Relaxed structures: Pt

In pure Pt, every Pt atom was replaced by Cu, Rh, Pd or Au. Each began in the structure of Pt, and the atoms and the lattice relaxed within its symmetry.

Pt (P63/mmc), relaxed in LDA+SOC (our DFT code):
{"group": "P6_3/mmc", "cell": {"a": 2.74, "c": 9.117}, "sites": [["Pt", "2a", 0, 0, 0], ["Pt", "2c", "1/3", "2/3", 0.25]]}

Pt (P63/mmc), relaxed in TM (VASP):
{"group": "P6_3/mmc", "cell": {"a": 2.752, "c": 9.202}, "sites": [["Pt", "2a", 0, 0, 0], ["Pt", "2c", "1/3", "2/3", 0.25]]}

Pt (P63/mmc), relaxed in r2SCAN+rVV10 (our DFT code):
{"group": "P6_3/mmc", "cell": {"a": 2.75, "c": 9.254}, "sites": [["Pt", "2a", 0, 0, 0], ["Pt", "2c", "1/3", "2/3", 0.25]]}

Cu (P63/mmc), relaxed in LDA+SOC (our DFT code):
{"group": "P6_3/mmc", "cell": {"a": 2.489, "c": 8.128}, "sites": [["Cu", "2a", 0, 0, 0], ["Cu", "2c", "1/3", "2/3", 0.25]]}

Cu (P63/mmc), relaxed in r2SCAN+rVV10 (our DFT code):
{"group": "P6_3/mmc", "cell": {"a": 2.52, "c": 8.221}, "sites": [["Cu", "2a", 0, 0, 0], ["Cu", "2c", "1/3", "2/3", 0.25]]}

Rh (P63/mmc), relaxed in LDA+SOC (our DFT code):
{"group": "P6_3/mmc", "cell": {"a": 2.658, "c": 8.668}, "sites": [["Rh", "2a", 0, 0, 0], ["Rh", "2c", "1/3", "2/3", 0.25]]}

Rh (P63/mmc), relaxed in TM (VASP):
{"group": "P6_3/mmc", "cell": {"a": 2.69, "c": 8.778}, "sites": [["Rh", "2a", 0, 0, 0], ["Rh", "2c", "1/3", "2/3", 0.25]]}

Pd (P63/mmc), relaxed in LDA+SOC (our DFT code):
{"group": "P6_3/mmc", "cell": {"a": 2.712, "c": 8.911}, "sites": [["Pd", "2a", 0, 0, 0], ["Pd", "2c", "1/3", "2/3", 0.25]]}

Pd (P63/mmc), relaxed in TM (VASP):
{"group": "P6_3/mmc", "cell": {"a": 2.746, "c": 9.031}, "sites": [["Pd", "2a", 0, 0, 0], ["Pd", "2c", "1/3", "2/3", 0.25]]}

Au (P63/mmc), relaxed in LDA+SOC (our DFT code):
{"group": "P6_3/mmc", "cell": {"a": 2.842, "c": 9.412}, "sites": [["Au", "2a", 0, 0, 0], ["Au", "2c", "1/3", "2/3", 0.25]]}

Au (P63/mmc), relaxed in TM (VASP):
{"group": "P6_3/mmc", "cell": {"a": 2.886, "c": 9.49}, "sites": [["Au", "2a", 0, 0, 0], ["Au", "2c", "1/3", "2/3", 0.25]]}
